Relaxed structures: TaNb4Ru5

Films of TaNb4Ru5 with (100) faces were cut to different thicknesses. Each has the bulk's composition, and bare surfaces. Indices refer to the conventional cell of the ordered crystal (C2/m). On the cubic axes of the simpler crystal in which Nb and Ta aren't told apart, (100) is of the type {211}. The in-plane lattice was held at the bulk's, and all atoms relaxed.

TaNb4Ru5 (C2/m), relaxed in PBEsol:
{"group": "C2/m", "cell": {"a": 14.261, "b": 4.335, "c": 5.389, "beta": 111.8}, "sites": [["Nb", "4i", 0.1101, 0.5, 0.4551], ["Nb", "4i", 0.2077, 0, 0.8416], ["Ru", "2c", 0, 0, 0.5], ["Ru", "4i", 0.0877, 0.5, 0.9179], ["Ru", "4i", 0.1876, 0, 0.3169], ["Ta", "2a", 0, 0, 0]]}

The (100) surface of TaNb4Ru5 (C2/m), 6.6 Å film, relaxed in r2SCAN:
10
Lattice="4.3717 0 0 0 5.4059 0 0 0 18.4993" pbc="T T F"
Nb 2.186 0.835 6.715
Ru 2.186 3.539 6.869
Nb 0 4.362 7.811
Ru 0 1.571 8.036
Ta 2.186 2.657 9.25
Ru 2.186 5.36 9.25
Ru 0 3.743 10.463
Nb 0 0.952 10.689
Ru 2.186 1.775 11.63
Nb 2.186 4.479 11.784

The (100) surface of TaNb4Ru5 (C2/m), 6.6 Å film, relaxed in PBEsol:
10
Lattice="4.3352 0 0 0 5.3888 0 0 0 18.4993" pbc="T T F"
Nb 2.168 0.809 6.733
Ru 2.168 3.495 6.867
Nb 0 4.331 7.82
Ru 0 1.554 8.034
Ta 2.168 2.648 9.25
Ru 2.168 5.343 9.25
Ru 0 3.743 10.465
Nb 0 0.966 10.679
Ru 2.168 1.802 11.632
Nb 2.168 4.488 11.766

The (100) surface of TaNb4Ru5 (C2/m), 13.2 Å film, relaxed in r2SCAN:
20
Lattice="4.3717 0 0 0 5.4059 0 0 0 25.1197" pbc="T T F"
Nb 2.186 0.797 6.696
Ru 2.186 3.544 6.873
Nb 0 4.339 7.812
Ru 0 1.519 7.963
Ta 2.186 2.594 9.231
Ru 2.186 5.312 9.229
Ru 0 3.472 10.335
Nb 0 0.701 10.74
Ru 2.186 1.918 11.727
Nb 2.186 4.574 12.02
Nb 0 3.397 13.1
Ru 0 0.647 13.393
Nb 2.186 1.864 14.38
Ru 2.186 4.499 14.785
Ru 0 2.658 15.89
Ta 0 5.376 15.889
Ru 2.186 1.046 17.157
Nb 2.186 3.632 17.307
Ru 0 4.427 18.247
Nb 0 1.767 18.423

The (100) surface of TaNb4Ru5 (C2/m), 13.2 Å film, relaxed in PBEsol:
20
Lattice="4.3352 0 0 0 5.3888 0 0 0 25.1197" pbc="T T F"
Nb 2.168 0.767 6.735
Ru 2.168 3.492 6.9
Nb 0 4.303 7.847
Ru 0 1.5 7.987
Ru 2.168 5.278 9.248
Ta 2.168 2.564 9.254
Ru 0 3.453 10.356
Nb 0 0.689 10.75
Ru 2.168 1.916 11.743
Nb 2.168 4.563 12.018
Nb 0 3.382 13.102
Ru 0 0.641 13.377
Nb 2.168 1.868 14.37
Ru 2.168 4.493 14.764
Ru 0 2.668 15.872
Ta 0 5.381 15.866
Ru 2.168 1.056 17.133
Nb 2.168 3.642 17.273
Ru 0 4.454 18.22
Nb 0 1.789 18.384

The (100) surface of TaNb4Ru5 (C2/m), 19.9 Å film, relaxed in r2SCAN:
30
Lattice="4.3717 0 0 0 5.4059 0 0 0 31.7401" pbc="T T F"
Nb 2.186 0.762 6.672
Ru 2.186 3.51 6.846
Nb 0 4.305 7.791
Ru 0 1.491 7.928
Ta 2.186 2.56 9.215
Ru 2.186 5.282 9.192
Ru 0 3.449 10.3
Nb 0 0.677 10.727
Ru 2.186 1.905 11.707
Nb 2.186 4.566 11.979
Nb 0 3.375 13.081
Ru 0 0.629 13.382
Nb 2.186 1.79 14.4
Ru 2.186 4.406 14.706
Ru 0 2.611 15.87
Ta 0 5.314 15.87
Ru 2.186 0.816 17.034
Nb 2.186 3.432 17.34
Ru 0 4.592 18.358
Nb 0 1.847 18.66
Nb 2.186 0.655 19.761
Ru 2.186 3.316 20.033
Nb 0 4.545 21.013
Ru 0 1.772 21.44
Ta 2.186 2.662 22.525
Ru 2.186 5.345 22.548
Ru 0 3.731 23.812
Nb 0 0.917 23.949
Ru 2.186 1.712 24.894
Nb 2.186 4.46 25.068

The (100) surface of TaNb4Ru5 (C2/m), 19.9 Å film, relaxed in PBEsol:
30
Lattice="4.3352 0 0 0 5.3888 0 0 0 31.7401" pbc="T T F"
Nb 2.168 0.74 6.736
Ru 2.168 3.465 6.9
Nb 0 4.276 7.849
Ru 0 1.478 7.979
Ru 2.168 5.252 9.235
Ta 2.168 2.535 9.263
Ru 0 3.435 10.347
Nb 0 0.67 10.761
Ru 2.168 1.909 11.752
Nb 2.168 4.563 12
Nb 0 3.357 13.101
Ru 0 0.62 13.394
Nb 2.168 1.785 14.413
Ru 2.168 4.393 14.71
Ru 0 2.603 15.87
Ta 0 5.297 15.87
Ru 2.168 0.812 17.03
Nb 2.168 3.42 17.328
Ru 0 4.585 18.346
Nb 0 1.849 18.639
Nb 2.168 0.643 19.74
Ru 2.168 3.296 19.988
Nb 0 4.535 20.979
Ru 0 1.77 21.393
Ta 2.168 2.67 22.478
Ru 2.168 5.342 22.505
Ru 0 3.727 23.761
Nb 0 0.929 23.891
Ru 2.168 1.74 24.84
Nb 2.168 4.465 25.004
